Tetragonal Sc4Zr2Cr2ON from first principles

Sc4Zr2Cr2ON was built from Sc2ZrInO (P4/mmm) by replacing 50% of the O by N in an ordered pattern, then replacing In by Cr.

How was it computed?
The DFT code relaxed the cell in PBEsol, with the DFT code's soft PAW datasets, plane waves to 420 eV, Gaussian smearing of 0.1 eV. A copy was also relaxed with the hybrid HSE06 and the machine-learned potential PET-OMat-S.

Computing times, on virtual CPUs of a shared AMD EPYC server
Method | k-points | One run
PBEsol | 7×7×7 | 73 s on 1 CPU
r2SCAN | 7×7×7 | 98 s on 1 CPU
HSE06 | 7×7×7 | 69 s on 16 CPUs
PET-OMat-S | n/a | under 1 s on 1 CPU
One run is the wall time to compute the 10-atom cell from scratch, at fixed geometry with those k-points, plus any analysis of its bands, orbitals and charges, which differs between methods.

A machine-learned potential finds that this structure, once disturbed, distorts and gains at least 13 meV per atom. HSE06 tends to make a metal's bands too wide and its moments too large, so a GGA is often nearer to measurement. The density of states is a broadened average over interpolated bands, and can be 20% or more from the value at the Fermi level itself. Bulk Sc4Zr2Cr2ON was computed with parallel spins. At its relaxed geometry under PBEsol, the lower of two antiparallel starts ends within 15 meV per magnetic atom, so the true order is left open.

Where are the atoms?
The crystal is tetragonal (I4/mmm). Its primitive cell in extended XYZ format, in Å:
10
Lattice="-4.2805 4.2805 0 -4.2805 -4.2805 0 4.2805 0 4.5342" pbc="T T T"
N 0 0 2.267
O -4.28 0 2.267
Sc 0 2.134 2.267
Sc 0 -2.134 2.267
Sc 2.134 0 2.267
Sc -2.134 0 2.267
Zr 0 0 0.038
Zr 0 0 4.496
Cr -2.14 -2.14 0
Cr -2.14 2.14 0

What does the calculation predict?
Formation energy (eV/atom): PBEsol gives −0.836
Spin moment per atom (μB): PBEsol gives 0.54, HSE06 gives 0.78
Volume per atom (Å³): PBEsol gives 16.62, PET-OMat-S gives 17.78
Density of states at E_F (states/eV per atom): PBEsol gives 0.91, HSE06 gives 0.44
Highest phonon at Γ (cm⁻¹): PBEsol gives 553, PET-OMat-S gives 474

It has no band gap in PBEsol, and the states at the Fermi level are mainly Sc d and Cr d. It has none in HSE06 either.

What is known of its stability?
At 0 K, PBEsol finds it unstable, with imaginary vibration at the zone centre (down to 73i cm⁻¹).